Relaxed structures: Pb2SeTe

A uniaxial stress strained Pb2SeTe along [010]. Positive strain is tensile. The atoms and the rest of the lattice relaxed, so that the only stress is the imposed one.

Pb2SeTe (Pmm2), relaxed in HSE06 (our DFT code):
{"group": "Pmm2", "cell": {"a": 4.48, "b": 6.357, "c": 4.58}, "sites": [["Pb", "1a", 0, 0, 0.002], ["Pb", "1d", 0.5, 0.5, 0.4475], ["Se", "1c", 0.5, 0, 0.4258], ["Te", "1b", 0, 0.5, 0.9319]]}

Pb2SeTe (Pmm2), relaxed in optB88-vdW (VASP):
{"group": "Pmm2", "cell": {"a": 4.508, "b": 6.382, "c": 4.558}, "sites": [["Pb", "1a", 0, 0, 0.9919], ["Pb", "1d", 0.5, 0.5, 0.4439], ["Se", "1c", 0.5, 0, 0.4374], ["Te", "1b", 0, 0.5, 0.9339]]}

Pb2SeTe (Pmm2), relaxed in HISS (our DFT code):
{"group": "Pmm2", "cell": {"a": 4.463, "b": 6.336, "c": 4.57}, "sites": [["Pb", "1a", 0, 0, 0.0028], ["Pb", "1d", 0.5, 0.5, 0.449], ["Se", "1c", 0.5, 0, 0.4241], ["Te", "1b", 0, 0.5, 0.9312]]}

Pb2SeTe (Pmm2), +0.8% uniaxial strain along [010], relaxed in HSE06 (our DFT code):
{"group": "Pmm2", "cell": {"a": 4.477, "b": 6.408, "c": 4.576}, "sites": [["Pb", "1a", 0, 0, 0.0011], ["Pb", "1d", 0.5, 0.5, 0.4475], ["Se", "1c", 0.5, 0, 0.4253], ["Te", "1b", 0, 0.5, 0.9332]]}

Pb2SeTe (Pmm2), +0.8% uniaxial strain along [010], relaxed in PBEsol (our DFT code):
{"group": "Pmm2", "cell": {"a": 4.438, "b": 6.335, "c": 4.477}, "sites": [["Pb", "1a", 0, 0, 0.9879], ["Pb", "1d", 0.5, 0.5, 0.4446], ["Se", "1c", 0.5, 0, 0.4379], ["Te", "1b", 0, 0.5, 0.9366]]}

Pb2SeTe (Pmm2), +0.8% uniaxial strain along [010], relaxed in r2SCAN (our DFT code):
{"group": "Pmm2", "cell": {"a": 4.486, "b": 6.418, "c": 4.583}, "sites": [["Pb", "1a", 0, 0, 0.0011], ["Pb", "1d", 0.5, 0.5, 0.4469], ["Se", "1c", 0.5, 0, 0.4264], ["Te", "1b", 0, 0.5, 0.9327]]}

Pb2SeTe (Pmm2), +0.8% uniaxial strain along [010], relaxed in HISS (our DFT code):
{"group": "Pmm2", "cell": {"a": 4.459, "b": 6.387, "c": 4.566}, "sites": [["Pb", "1a", 0, 0, 0.0015], ["Pb", "1d", 0.5, 0.5, 0.4492], ["Se", "1c", 0.5, 0, 0.4233], ["Te", "1b", 0, 0.5, 0.9331]]}

Pb2SeTe (Pmm2), +0.8% uniaxial strain along [010], relaxed in LDA (CP2K):
{"group": "Pmm2", "cell": {"a": 4.364, "b": 6.24, "c": 4.43}, "sites": [["Pb", "1a", 0, 0, 0.9951], ["Pb", "1d", 0.5, 0.5, 0.4464], ["Se", "1c", 0.5, 0, 0.434], ["Te", "1b", 0, 0.5, 0.9316]]}

Pb2SeTe (Pmm2), +1.6% uniaxial strain along [010], relaxed in HSE06 (our DFT code):
{"group": "Pmm2", "cell": {"a": 4.474, "b": 6.459, "c": 4.573}, "sites": [["Pb", "1a", 0, 0, 0.0003], ["Pb", "1d", 0.5, 0.5, 0.4477], ["Se", "1c", 0.5, 0, 0.4246], ["Te", "1b", 0, 0.5, 0.9345]]}

Pb2SeTe (Pmm2), +1.6% uniaxial strain along [010], relaxed in PBEsol (our DFT code):
{"group": "Pmm2", "cell": {"a": 4.435, "b": 6.385, "c": 4.474}, "sites": [["Pb", "1a", 0, 0, 0.9866], ["Pb", "1d", 0.5, 0.5, 0.4454], ["Se", "1c", 0.5, 0, 0.4371], ["Te", "1b", 0, 0.5, 0.938]]}

Pb2SeTe (Pmm2), +1.6% uniaxial strain along [010], relaxed in r2SCAN (our DFT code):
{"group": "Pmm2", "cell": {"a": 4.482, "b": 6.469, "c": 4.579}, "sites": [["Pb", "1a", 0, 0, 0.0001], ["Pb", "1d", 0.5, 0.5, 0.4472], ["Se", "1c", 0.5, 0, 0.4256], ["Te", "1b", 0, 0.5, 0.9341]]}

Pb2SeTe (Pmm2), +1.6% uniaxial strain along [010], relaxed in HISS (our DFT code):
{"group": "Pmm2", "cell": {"a": 4.456, "b": 6.437, "c": 4.563}, "sites": [["Pb", "1a", 0, 0, 0.0007], ["Pb", "1d", 0.5, 0.5, 0.4493], ["Se", "1c", 0.5, 0, 0.4227], ["Te", "1b", 0, 0.5, 0.9345]]}

Pb2SeTe (Pmm2), +1.6% uniaxial strain along [010], relaxed in LDA (CP2K):
{"group": "Pmm2", "cell": {"a": 4.362, "b": 6.289, "c": 4.428}, "sites": [["Pb", "1a", 0, 0, 0.9939], ["Pb", "1d", 0.5, 0.5, 0.4472], ["Se", "1c", 0.5, 0, 0.4331], ["Te", "1b", 0, 0.5, 0.9329]]}

Pb2SeTe (Pmm2), +2.4% uniaxial strain along [010], relaxed in HSE06 (our DFT code):
{"group": "Pmm2", "cell": {"a": 4.47, "b": 6.509, "c": 4.571}, "sites": [["Pb", "1a", 0, 0, 0.9997], ["Pb", "1d", 0.5, 0.5, 0.4478], ["Se", "1c", 0.5, 0, 0.424], ["Te", "1b", 0, 0.5, 0.9356]]}

Pb2SeTe (Pmm2), +2.4% uniaxial strain along [010], relaxed in PBEsol (our DFT code):
{"group": "Pmm2", "cell": {"a": 4.433, "b": 6.435, "c": 4.472}, "sites": [["Pb", "1a", 0, 0, 0.9859], ["Pb", "1d", 0.5, 0.5, 0.4458], ["Se", "1c", 0.5, 0, 0.4364], ["Te", "1b", 0, 0.5, 0.939]]}

Pb2SeTe (Pmm2), +2.4% uniaxial strain along [010], relaxed in r2SCAN (our DFT code):
{"group": "Pmm2", "cell": {"a": 4.479, "b": 6.52, "c": 4.576}, "sites": [["Pb", "1a", 0, 0, 0.9995], ["Pb", "1d", 0.5, 0.5, 0.4474], ["Se", "1c", 0.5, 0, 0.4249], ["Te", "1b", 0, 0.5, 0.9353]]}

Pb2SeTe (Pmm2), +2.4% uniaxial strain along [010], relaxed in optB88-vdW (VASP):
{"group": "Pmm2", "cell": {"a": 4.5, "b": 6.535, "c": 4.549}, "sites": [["Pb", "1a", 0, 0, 0.9879], ["Pb", "1d", 0.5, 0.5, 0.4461], ["Se", "1c", 0.5, 0, 0.4349], ["Te", "1b", 0, 0.5, 0.9383]]}

Pb2SeTe (Pmm2), +2.4% uniaxial strain along [010], relaxed in HISS (our DFT code):
{"group": "Pmm2", "cell": {"a": 4.452, "b": 6.488, "c": 4.56}, "sites": [["Pb", "1a", 0, 0, 0.0002], ["Pb", "1d", 0.5, 0.5, 0.4493], ["Se", "1c", 0.5, 0, 0.422], ["Te", "1b", 0, 0.5, 0.9356]]}

Pb2SeTe (Pmm2), +2.4% uniaxial strain along [010], relaxed in LDA (CP2K):
{"group": "Pmm2", "cell": {"a": 4.36, "b": 6.339, "c": 4.426}, "sites": [["Pb", "1a", 0, 0, 0.9928], ["Pb", "1d", 0.5, 0.5, 0.4478], ["Se", "1c", 0.5, 0, 0.4324], ["Te", "1b", 0, 0.5, 0.9341]]}

Pb2SeTe (Pmm2), +2.4% uniaxial strain along [010], other dimensions held, relaxed in HSE06 (our DFT code):
{"group": "Pmm2", "cell": {"a": 4.481, "b": 6.509, "c": 4.58}, "sites": [["Pb", "1a", 0, 0, 0.0013], ["Pb", "1d", 0.5, 0.5, 0.4479], ["Se", "1c", 0.5, 0, 0.4229], ["Te", "1b", 0, 0.5, 0.9349]]}

Pb2SeTe (Pmm2), +2.4% uniaxial strain along [010], other dimensions held, relaxed in PBEsol (our DFT code):
{"group": "Pmm2", "cell": {"a": 4.441, "b": 6.435, "c": 4.481}, "sites": [["Pb", "1a", 0, 0, 0.9875], ["Pb", "1d", 0.5, 0.5, 0.4457], ["Se", "1c", 0.5, 0, 0.4355], ["Te", "1b", 0, 0.5, 0.9384]]}

Pb2SeTe (Pmm2), +2.4% uniaxial strain along [010], other dimensions held, relaxed in r2SCAN (our DFT code):
{"group": "Pmm2", "cell": {"a": 4.489, "b": 6.52, "c": 4.587}, "sites": [["Pb", "1a", 0, 0, 0.0013], ["Pb", "1d", 0.5, 0.5, 0.4474], ["Se", "1c", 0.5, 0, 0.4236], ["Te", "1b", 0, 0.5, 0.9348]]}

Pb2SeTe (Pmm2), +2.4% uniaxial strain along [010], other dimensions held, relaxed in HISS (our DFT code):
{"group": "Pmm2", "cell": {"a": 4.463, "b": 6.488, "c": 4.57}, "sites": [["Pb", "1a", 0, 0, 0.0012], ["Pb", "1d", 0.5, 0.5, 0.4499], ["Se", "1c", 0.5, 0, 0.4209], ["Te", "1b", 0, 0.5, 0.9352]]}

Pb2SeTe (Pmm2), +2.4% uniaxial strain along [010], other dimensions held, relaxed in LDA (CP2K):
{"group": "Pmm2", "cell": {"a": 4.367, "b": 6.339, "c": 4.433}, "sites": [["Pb", "1a", 0, 0, 0.9942], ["Pb", "1d", 0.5, 0.5, 0.4479], ["Se", "1c", 0.5, 0, 0.4316], ["Te", "1b", 0, 0.5, 0.9334]]}
